Relaxed structures: Ge6SnTe8

Sheets with different numbers of (0001) layers were taken from layered Ge6SnTe8, stacked as in the bulk. Indices refer to the conventional cell of the ordered crystal (R-3). Each sheet stands free in vacuum, and its atoms and in-plane lattice relaxed.

Ge6SnTe8 (R-3), relaxed in rev-vdW-DF2 (Quantum ESPRESSO):
{"group": "R-3", "cell": {"a": 9.917, "c": 15.949}, "sites": [["Ge", "18f", 0.0088, 0.2414, 0.3674], ["Sn", "3a", 0, 0, 0], ["Te", "6c", 0, 0, 0.274], ["Te", "18f", 0.0381, 0.7636, 0.1012]]}

A sheet of Ge6SnTe8 (R-3), 1 layer, relaxed in r2SCAN+rVV10 (VASP):
15
Lattice="9.6687 0 0 -4.8343 8.3733 0 0 0 16.2301" pbc="T T F"
Te 7.257 0.385 6.447
Te 1.539 1.896 6.447
Te 5.707 6.093 6.447
Te 0 5.582 7.09
Ge 3.761 0.723 7.733
Ge 7.162 2.895 7.733
Ge 3.58 4.755 7.733
Sn 0 0 8.115
Ge 1.254 3.618 8.497
Ge -2.328 5.478 8.497
Ge 1.074 7.65 8.497
Te 4.834 2.791 9.141
Te -0.872 2.281 9.783
Te 3.295 6.478 9.783
Te -2.423 7.988 9.783

A sheet of Ge6SnTe8 (R-3), 1 layer, relaxed in rev-vdW-DF2 (Quantum ESPRESSO):
15
Lattice="9.7053 0 0 -4.8526 8.405 0 0 0 16.2301" pbc="T T F"
Te 7.268 0.364 6.431
Te 1.534 1.928 6.431
Te 5.755 6.112 6.431
Te 0 5.603 7.099
Ge 3.763 0.731 7.684
Ge 7.19 2.893 7.684
Ge 3.604 4.78 7.684
Sn 0 0 8.115
Ge 1.248 3.625 8.546
Ge -2.338 5.512 8.546
Ge 1.089 7.674 8.546
Te 4.853 2.802 9.131
Te -0.903 2.293 9.799
Te 3.319 6.477 9.799
Te -2.416 8.041 9.799

A sheet of Ge6SnTe8 (R-3), 2 layers, relaxed in r2SCAN+rVV10 (VASP):
30
Lattice="9.6934 0 0 -4.8467 8.3947 0 0 0 21.5412" pbc="T T F"
Te 7.294 0.373 6.248
Te 1.523 1.891 6.248
Te 5.723 6.13 6.248
Te 0 5.596 6.875
Ge 3.765 0.719 7.481
Ge 7.188 2.901 7.481
Ge 3.587 4.774 7.481
Sn 0 0 7.926
Ge 1.256 3.637 8.295
Ge -2.325 5.488 8.295
Ge 1.069 7.664 8.295
Te 4.847 2.798 8.87
Te -0.892 2.312 9.567
Te 3.29 6.467 9.567
Te -2.399 8.011 9.567
Te 5.738 0.486 11.974
Te 2.399 3.182 11.974
Te 6.403 4.726 11.974
Te 0 0 12.671
Ge -1.069 3.529 13.247
Ge 2.325 5.705 13.247
Ge -1.256 7.556 13.247
Sn 4.847 2.798 13.615
Ge 1.081 2.079 14.06
Ge -3.587 6.419 14.06
Ge 2.505 8.292 14.06
Te 0 5.596 14.666
Te 3.324 0.907 15.293
Te 7.246 2.425 15.293
Te 3.971 5.063 15.293

A sheet of Ge6SnTe8 (R-3), 2 layers, relaxed in rev-vdW-DF2 (Quantum ESPRESSO):
30
Lattice="9.7519 0 0 -4.876 8.4454 0 0 0 21.5412" pbc="T T F"
Te 7.319 0.352 6.317
Te 1.522 1.931 6.317
Te 5.787 6.162 6.317
Te 0 5.63 6.979
Ge 3.777 0.736 7.5
Ge 7.226 2.903 7.5
Ge 3.624 4.806 7.5
Sn 0 0 7.991
Ge 1.254 3.652 8.436
Ge -2.34 5.533 8.436
Ge 1.086 7.706 8.436
Te 4.876 2.815 8.942
Te -0.932 2.325 9.652
Te 3.328 6.475 9.652
Te -2.396 8.09 9.652
Te 5.808 0.49 11.889
Te 2.396 3.17 11.889
Te 6.423 4.785 11.889
Te 0 0 12.599
Ge -1.086 3.555 13.106
Ge 2.34 5.727 13.106
Ge -1.254 7.609 13.106
Sn 4.876 2.815 13.55
Ge 1.098 2.079 14.041
Ge -3.624 6.454 14.041
Ge 2.526 8.357 14.041
Te 0 5.63 14.562
Te 3.354 0.884 15.224
Te 7.309 2.463 15.224
Te 3.965 5.098 15.224
